Relaxed structures: CaPd2Ge2

In CaPd2Ge2, every Pd atom was replaced by Co or Cu. Each began in the structure of CaPd2Ge2, and the atoms and the lattice relaxed within its symmetry.

CaPd2Ge2 (I4/mmm), relaxed in PBEsol (VASP):
{"group": "I4/mmm", "cell": {"a": 4.277, "c": 10.072}, "sites": [["Ca", "2a", 0, 0, 0], ["Ge", "4e", 0, 0, 0.376], ["Pd", "4d", 0, 0.5, 0.25]]}

CaPd2Ge2 (I4/mmm), relaxed in AM05 (SIESTA):
{"group": "I4/mmm", "cell": {"a": 4.297, "c": 10.071}, "sites": [["Ca", "2a", 0, 0, 0], ["Ge", "4e", 0, 0, 0.376], ["Pd", "4d", 0, 0.5, 0.25]]}

CaCo2Ge2 (I4/mmm), relaxed in PBEsol (VASP):
{"group": "I4/mmm", "cell": {"a": 3.915, "c": 10.215}, "sites": [["Ca", "2a", 0, 0, 0], ["Co", "4d", 0, 0.5, 0.25], ["Ge", "4e", 0, 0, 0.3691]]}

CaCo2Ge2 (I4/mmm), relaxed in AM05 (SIESTA):
{"group": "I4/mmm", "cell": {"a": 3.911, "c": 10.225}, "sites": [["Ca", "2a", 0, 0, 0], ["Co", "4d", 0, 0.5, 0.25], ["Ge", "4e", 0, 0, 0.3706]]}

CaCu2Ge2 (I4/mmm), relaxed in PBE (Quantum ESPRESSO):
{"group": "I4/mmm", "cell": {"a": 4.164, "c": 10.236}, "sites": [["Ca", "2a", 0, 0, 0], ["Cu", "4d", 0, 0.5, 0.25], ["Ge", "4e", 0, 0, 0.3774]]}

CaCu2Ge2 (I4/mmm), relaxed in AM05 (SIESTA):
{"group": "I4/mmm", "cell": {"a": 4.086, "c": 10.152}, "sites": [["Ca", "2a", 0, 0, 0], ["Cu", "4d", 0, 0.5, 0.25], ["Ge", "4e", 0, 0, 0.3781]]}

CaCo2Ge2 (I4/mmm), held on the lattice of CaPd2Ge2, spin-polarized, relaxed in PBEsol (VASP):
{"group": "I4/mmm", "cell": {"a": 4.277, "c": 10.072}, "sites": [["Ca", "2a", 0, 0, 0], ["Co", "4d", 0, 0.5, 0.25], ["Ge", "4e", 0, 0, 0.3536]]}

CaCo2Ge2 (I4/mmm), held on the lattice of CaPd2Ge2, spin-polarized, relaxed in AM05 (SIESTA):
{"group": "I4/mmm", "cell": {"a": 4.297, "c": 10.072}, "sites": [["Ca", "2a", 0, 0, 0], ["Co", "4d", 0, 0.5, 0.25], ["Ge", "4e", 0, 0, 0.355]]}
